ScNbP2 (R-3m)

This crystal was derived from ScZrP2 (R-3m) by replacing Zr by Nb.

We optimised the atoms and lattice with plane-wave r2SCAN in our DFT code, keeping the symmetry. For comparison we relaxed it with the hybrid HSE06 (our DFT code), PBEsol (our DFT code) and the machine-learned potential MACE-MPA-0.

Computing times, on virtual CPUs of a shared Intel Xeon server
Method | k-points | One run
r2SCAN (our DFT code) | 12×12×12 | 1.7 min on 1 CPU
PBEsol (our DFT code) | 12×12×12 | 72 s on 1 CPU
TM (VASP) | 12×12×12 | not given
r2SCAN+SOC (our DFT code) | 12×12×12 | 2.1 min on 2 CPUs
HSE06 (our DFT code) | 10×10×10 | 74 s on 6 CPUs
MACE-MPA-0 | n/a | under 1 s on 1 CPU
PBEsol+DMFT (w2dynamics) | 14×14×14 | not given
One run is the wall time to compute the 4-atom cell from scratch, at fixed geometry with those k-points, plus any analysis of its bands, orbitals and charges, which differs between methods. DMFT's k-points and times are for primitive cells, which can have fewer atoms, and one run covers its bands and all the iterations of its loop.

A machine-learned potential finds that this structure, once disturbed, distorts and gains at least 20 meV per atom. The formation energy's elemental references include orthorhombic P. HSE06 tends to make a metal's bands too wide and its moments too large, so a GGA is often nearer to measurement. The density of states is a broadened average over interpolated bands, and can be 20% or more from the value at the Fermi level itself.

The crystal is trigonal (R-3m). Its primitive cell in JSON:
{"lattice_angstrom": [[-3.6268, 0.0, 0.0], [1.8134, -3.1409, 0.0], [1.8134, 1.047, 6.0503]], "species": ["P", "P", "Sc", "Nb"], "fractional": [[0.4948, 0.2474, 0.7422], [0.5052, 0.7526, 0.2578], [0.0, 0.0, 0.0], [0.0, 0.5, 0.5]]}

Property | r2SCAN | HSE06 | PBEsol | MACE-MPA-0
Formation energy (eV/atom) | −1.250 | −1.245 | −1.177 | −1.104
Volume per atom (Å³) | 17.23 | 16.94 | 16.68 | 16.91
Bulk modulus (GPa) | n/a | n/a | 141 | 117
Density of states at E_F (states/eV per atom) | 0.37 | 0.30 | 0.38 | n/a
Shear modulus (GPa) | n/a | n/a | 84 | 87
Debye temperature from elasticity (K) | n/a | n/a | 533 | 540
Highest phonon at Γ (cm⁻¹) | 376 | 380 | 373 | 350

It has no band gap in r2SCAN, and the states at the Fermi level are mainly Nb d and Sc d. It has none in HSE06 either. Dynamical mean-field theory (PBEsol+DMFT in w2dynamics; U = 3 eV and J = 0.48 eV on Nb d; a static U of 2 eV on P p) describes the paramagnet at 600 K. Such results depend on U and J, and some true Mott insulators stay metals. The paramagnet is a Fermi liquid. It has a mass enhancement of 1.1 and no large unscreened d moment.

At 0 K, r2SCAN finds no imaginary vibration at the zone centre, though MACE-MPA-0 finds it unstable, with imaginary vibration in a supercell of 32 atoms (down to 49i cm⁻¹).